Relaxed structures: CdZnS2

In CdZnS2, every S atom was replaced by O, Se or Te. Each began in the structure of CdZnS2, and the atoms and the lattice relaxed within its symmetry.

CdZnSe2 (P-4m2), held on the lattice of CdZnS2, relaxed in PBE (VASP):
{"group": "P-4m2", "cell": {"a": 4.002, "c": 5.753}, "sites": [["Cd", "1b", 0.5, 0.5, 0], ["Se", "2g", 0, 0.5, 0.7252], ["Zn", "1d", 0, 0, 0.5]]}
